Relaxed structures: TaWN2

The amount of Hf in strained TaWN2 was varied, by putting it in place of one W atom in cells of 32 and 16 atoms. In each cell the atoms and the lattice normal to the strained plane relaxed.

TaWN2 (Pmm2), under +1% of biaxial strain in the (010) plane ({11-20} on the underlying hexagonal axes), relaxed in PBE (Quantum ESPRESSO):
{"group": "Pmm2", "cell": {"a": 2.897, "b": 2.922, "c": 5.091}, "sites": [["N", "1a", 0, 0, 0.3327], ["N", "1c", 0.5, 0, 0.8347], ["Ta", "1d", 0.5, 0.5, 0.5012], ["W", "1b", 0, 0.5, 0.998]]}

TaWN2 (Pmm2), under +1% of biaxial strain in the (010) plane ({11-20} on the underlying hexagonal axes), relaxed in r2SCAN (VASP):
{"group": "Pmm2", "cell": {"a": 2.877, "b": 2.922, "c": 5.091}, "sites": [["N", "1a", 0, 0, 0.3327], ["N", "1c", 0.5, 0, 0.8348], ["Ta", "1d", 0.5, 0.5, 0.5015], ["W", "1b", 0, 0.5, 0.9977]]}

TaWN2 (Pmm2), under +1% of biaxial strain in the (010) plane ({11-20} on the underlying hexagonal axes), relaxed in RPBE (SIESTA):
{"group": "Pmm2", "cell": {"a": 2.922, "b": 2.925, "c": 5.091}, "sites": [["N", "1a", 0, 0, 0.6666], ["N", "1b", 0, 0.5, 0.1655], ["Ta", "1d", 0.5, 0.5, 0.499], ["W", "1c", 0.5, 0, 0.0021]]}

Hf substituting for W in TaWN2 (Pmm2), under +1% of biaxial strain in the (010) plane ({11-20} on the underlying hexagonal axes), 12.5% Hf, relaxed in PBE (Quantum ESPRESSO):
{"group": "Fmm2", "cell": {"a": 11.649, "b": 11.69, "c": 10.183}, "sites": [["Hf", "4a", 0, 0, 0.875], ["N", "8c", 0, 0.1249, 0.5403], ["N", "8c", 0, 0.1271, 0.0432], ["N", "16e", 0.1255, 0.1266, 0.293], ["N", "16e", 0.1268, 0.1265, 0.791], ["N", "16e", 0.2493, 0.126, 0.0413], ["Ta", "8d", 0.1254, 0, 0.128], ["Ta", "8d", 0.1262, 0, 0.6222], ["Ta", "16e", 0.1254, 0.2497, 0.6254], ["W", "4a", 0, 0, 0.3746], ["W", "8b", 0.25, 0.25, 0.3742], ["W", "8c", 0, 0.2494, 0.3748], ["W", "8d", 0.2479, 0, 0.3745]]}

Hf substituting for W in TaWN2 (Pmm2), under +1% of biaxial strain in the (010) plane ({11-20} on the underlying hexagonal axes), 12.5% Hf, relaxed in RPBE (SIESTA):
{"group": "Fmm2", "cell": {"a": 11.69, "b": 11.761, "c": 10.183}, "sites": [["Hf", "4a", 0, 0, 0.8751], ["N", "8d", 0.1248, 0, 0.2094], ["N", "8d", 0.1271, 0, 0.7067], ["N", "16e", 0.126, 0.2492, 0.7084], ["N", "16e", 0.1263, 0.1267, 0.9592], ["N", "16e", 0.1265, 0.1256, 0.4571], ["Ta", "8c", 0, 0.1254, 0.6222], ["Ta", "8c", 0, 0.1262, 0.1277], ["Ta", "16e", 0.2496, 0.1254, 0.1246], ["W", "4a", 0, 0, 0.3754], ["W", "8b", 0.25, 0.25, 0.3758], ["W", "8c", 0, 0.248, 0.3756], ["W", "8d", 0.2493, 0, 0.3753]]}

Hf substituting for W in TaWN2 (Pmm2), under +1% of biaxial strain in the (010) plane ({11-20} on the underlying hexagonal axes), 25% Hf, relaxed in PBE (Quantum ESPRESSO):
{"group": "Fmm2", "cell": {"a": 5.845, "b": 11.714, "c": 10.183}, "sites": [["Hf", "4a", 0, 0, 0.2499], ["N", "8b", 0.25, 0.25, 0.0838], ["N", "8d", 0.2466, 0, 0.5823], ["N", "16e", 0.2482, 0.127, 0.8332], ["Ta", "8c", 0, 0.1254, 0.5022], ["Ta", "8c", 0, 0.1266, 0.9979], ["W", "4a", 0, 0, 0.75], ["W", "8c", 0, 0.2484, 0.7508]]}

Hf substituting for W in TaWN2 (Pmm2), under +1% of biaxial strain in the (010) plane ({11-20} on the underlying hexagonal axes), 25% Hf, relaxed in r2SCAN (VASP):
{"group": "Fmm2", "cell": {"a": 5.845, "b": 11.632, "c": 10.183}, "sites": [["Hf", "4a", 0, 0, 0.2499], ["N", "8b", 0.25, 0.25, 0.0837], ["N", "8d", 0.2471, 0, 0.583], ["N", "16e", 0.2486, 0.1268, 0.833], ["Ta", "8c", 0, 0.1253, 0.5024], ["Ta", "8c", 0, 0.1268, 0.9976], ["W", "4a", 0, 0, 0.7502], ["W", "8c", 0, 0.2484, 0.7506]]}

Hf substituting for W in TaWN2 (Pmm2), under +1% of biaxial strain in the (010) plane ({11-20} on the underlying hexagonal axes), 25% Hf, relaxed in RPBE (SIESTA):
{"group": "Fmm2", "cell": {"a": 5.845, "b": 11.824, "c": 10.183}, "sites": [["Hf", "4a", 0, 0, 0.25], ["N", "8b", 0.25, 0.25, 0.0836], ["N", "8d", 0.2467, 0, 0.5822], ["N", "16e", 0.2485, 0.1269, 0.8333], ["Ta", "8c", 0, 0.1254, 0.5022], ["Ta", "8c", 0, 0.1266, 0.998], ["W", "4a", 0, 0, 0.75], ["W", "8c", 0, 0.2485, 0.7508]]}
